Relaxed structures: ThRu2

The amount of Ba in strained ThRu2 was varied, by putting it in place of one Th atom in cells of 24 and 12 atoms. In each cell the atoms and the lattice normal to the strained plane relaxed.

Ba substituting for Th in ThRu2 (I41/amd), under +1% of biaxial strain in the (001) plane, 12.5% Ba, relaxed in PBEsol:
{"group": "I-42m", "cell": {"a": 7.645, "c": 14.987}, "sites": [["Ba", "2b", 0, 0, 0.5], ["Ru", "8i", 0.1234, 0.1234, 0.8114], ["Ru", "8i", 0.1312, 0.1312, 0.3072], ["Ru", "16j", 0.1164, 0.3709, 0.9345], ["Th", "2a", 0, 0, 0], ["Th", "4d", 0, 0.5, 0.25], ["Th", "8i", 0.2437, 0.2437, 0.6214]]}

Ba substituting for Th in ThRu2 (I41/amd), under +1% of biaxial strain in the (001) plane, 25% Ba, relaxed in PBEsol:
{"group": "P-4m2", "cell": {"a": 5.406, "c": 7.541}, "sites": [["Ba", "1d", 0, 0, 0.5], ["Ru", "4j", 0, 0.2579, 0.1137], ["Ru", "4k", 0.2597, 0.5, 0.3624], ["Th", "1b", 0.5, 0.5, 0], ["Th", "2g", 0, 0.5, 0.737]]}
